Crystal record: WTe3Se8 (R-3m)

WTe3Se8 was modelled from TeSe2 (R-3m) by replacing 25% of the Te by W in an ordered pattern.

Method
The geometry is from r2SCAN+rVV10 (VASP, 450 eV cutoff) under symmetry constraints. Values from rev-vdW-DF2 (VASP) follow a separate relaxation.

Computing times, on virtual CPUs of a shared AMD EPYC server
Method | k-points | One run
r2SCAN+rVV10 (VASP) | 5×5×5 | 4.3 min on 2 CPUs
rev-vdW-DF2 (VASP) | 5×5×5 | 2.1 min on 2 CPUs
SCAN (VASP) | 5×5×5 | 7.4 min on 1 CPU
HSE06 (VASP) | 3×3×3 | 6.1 min on 16 CPUs
M06-SX (VASP) | 3×3×3 | 4.9 min on 16 CPUs
One run is the wall time to compute the 12-atom cell from scratch, at fixed geometry with those k-points, plus any analysis of its bands, orbitals and charges, which differs between methods.

The density of states is a broadened average over interpolated bands, and can be 20% or more from the value at the Fermi level itself.

Properties
Formation energy (eV/atom): r2SCAN+rVV10 gives −0.050, rev-vdW-DF2 gives −0.040
Volume per atom (Å³): r2SCAN+rVV10 gives 27.27, rev-vdW-DF2 gives 27.21
Density of states within 0.4 eV of E_F (states/eV per atom): r2SCAN+rVV10 gives 0.35, rev-vdW-DF2 gives 0.39

It has no band gap in r2SCAN+rVV10, and the states at the Fermi level are mainly W d and Se p.

Structure
The crystal is trigonal (R-3m). Its primitive cell in extended XYZ format, in Å:
12
Lattice="0 4.56 6.057 -3.949 -2.28 6.057 3.949 -2.28 6.057" pbc="T T T"
Se -2.168 1.252 10.639
Se 2.168 1.252 10.639
Se 0 -2.503 10.639
Se 0 0 4.415
Se 0 0 13.756
Se 0 2.503 7.532
Se -2.168 -1.252 7.532
Se 2.168 -1.252 7.532
W 0 0 0
Te 0 -2.28 6.057
Te 1.975 1.14 6.057
Te -1.975 1.14 6.057